CdMg4S4Se (I-4m2)

CdMg4S4Se was derived from CdZn4S4Se (I-4m2; itself made from Zn5S4Se by substitution) by replacing Zn by Mg.

r2SCAN: meta-GGA DFT (our DFT code), gave the structure
HSE06: hybrid DFT (our DFT code), at the r2SCAN geometry
PBEsol: plane-wave DFT (our DFT code), relaxed for itself

Computing times, on virtual CPUs of a shared AMD EPYC server
Method | k-points | One run
r2SCAN (our DFT code) | 7×7×7 | 2.4 min on 1 CPU
PBEsol (our DFT code) | 7×7×7 | 71 s on 1 CPU
SCAN+rVV10 (VASP) | 7×7×7 | not given
MS2 (VASP) | 7×7×7 | not given
HSE06 (our DFT code) | 4×4×4 | 1.7 min on 2 CPUs
DD-r2SCANH (VASP) | 4×4×4 | not given
One run is the wall time to compute the 10-atom cell from scratch, at fixed geometry with those k-points, plus any analysis of its bands, orbitals and charges, which differs between methods. One run of DD-r2SCANH (VASP) leaves out the run for its permittivity. Semilocal runs correct the energies, forces and stresses of HSE06 (our DFT code) for a coarse k-mesh, and a single run's time leaves them out.

The formation energy's elemental references include the S8 molecule. The HSE06 k-mesh is coarse, which can put its gap about 0.05 eV off.

The crystal is tetragonal (I-4m2). Its primitive cell in fractional coordinates:
a, b, c = 4.08, 4.08, 14.644 Å; α, β, γ = 98.01°, 81.99°, 90°
S 0.6482 0.8518 0.7035
S 0.0528 0.4472 0.8944
S 0.4472 0.0528 0.1056
S 0.8518 0.6482 0.2965
Mg 0.3035 0.6965 0.3931
Mg 0.6965 0.3035 0.6069
Mg 0.1002 0.8998 0.7995
Mg 0.8998 0.1002 0.2005
Se 0.25 0.25 0.5
Cd 0.5 0.5 0

Cd has 4 S at 2.54 Å.

Band gap (eV): r2SCAN gives 3.14, HSE06 gives 3.60, PBEsol gives 2.47
Formation energy (eV/atom): r2SCAN gives −1.453, PBEsol gives −1.221
Volume per atom (Å³): r2SCAN gives 23.89, PBEsol gives 23.66
Mean static permittivity: r2SCAN gives 6.8, PBEsol gives 7.3
Bulk modulus (GPa): PBEsol gives 56
Harmonic-mean electron mass (m_e): r2SCAN gives 0.268, HSE06 gives 0.251, PBEsol gives 0.227

In r2SCAN the gap is direct; the valence edge is mainly S p and Se p; the conduction edge is mainly Mg s, Cd s and S s. The hybrid DD-r2SCANH in the program VASP disagrees on the band gap, giving 4.57 eV.

At 0 K, r2SCAN finds no imaginary vibration at the zone centre.